Crystal record: Mg2FeNiF8 (Immm)

This crystal was built from MgCoF4 (Cmmm; itself made from MgF2 by substitution) by replacing Co by Ni, then replacing 50% of the Ni by Fe in an ordered pattern.

VASP relaxed the cell in PBEsol, with PBE PAW potentials (F, Mg, Fe, Ni), a 520 eV cutoff, Gaussian smearing of 0.02 eV. That geometry also served for the hybrid HSE06 (VASP). A copy was also relaxed with the machine-learned potential SevenNet-l3i5.

Computing times, on virtual CPUs of a shared server
Method | k-points | One run
PBEsol (VASP) | 6×6×6 | 4.1 min on 12 CPUs
mBJ (VASP) | 6×6×6 | 8.4 min on 12 CPUs
HSE06 (VASP) | 3×3×3 | 6.4 min on 16 CPUs
SevenNet-l3i5 | n/a | 1.4 s on 1 CPU
One run is the wall time to compute the 12-atom cell from scratch, at fixed geometry with those k-points, plus any analysis of its bands, orbitals and charges, which differs between methods.

The HSE06 k-mesh misses a band edge, which was reached by a step of 0.14 eV along the PBEsol bands. Bulk Mg2FeNiF8 was computed with parallel spins. At its relaxed geometry under PBEsol, one antiparallel start ends about 30 meV per magnetic atom higher, and no other order was tried.

Property | Method and value
Band gap (eV) | PBEsol gives 0.08, HSE06 gives 3.26
Formation energy (eV/atom) | PBEsol gives −2.652
Spin moment per atom (μB) | PBEsol gives 0.50, HSE06 gives 0.50
Volume per atom (Å³) | PBEsol gives 11.21, SevenNet-l3i5 gives 11.73
Bulk modulus (GPa) | SevenNet-l3i5 gives 101

The PBEsol gap is so narrow that the bands may be crossed or inverted.

At 0 K, SevenNet-l3i5 finds no imaginary vibration at the zone centre. Its PBEsol energy of mixing from MgNiF4 and MgFeF4 in the Cmmm structure is −3 meV/atom.

The crystal is orthorhombic, Immm (No. 71), with a = 6.225 Å, b = 6.569 Å, c = 6.578 Å. Its sites are F 8m (0.255, 0, 0.301), 4h (1/2, 0.195, 0), 4g (0, 0.192, 0); Mg 4e (0.248, 0, 0); Fe 2c (0, 0, 1/2); Ni 2d (0, 1/2, 0).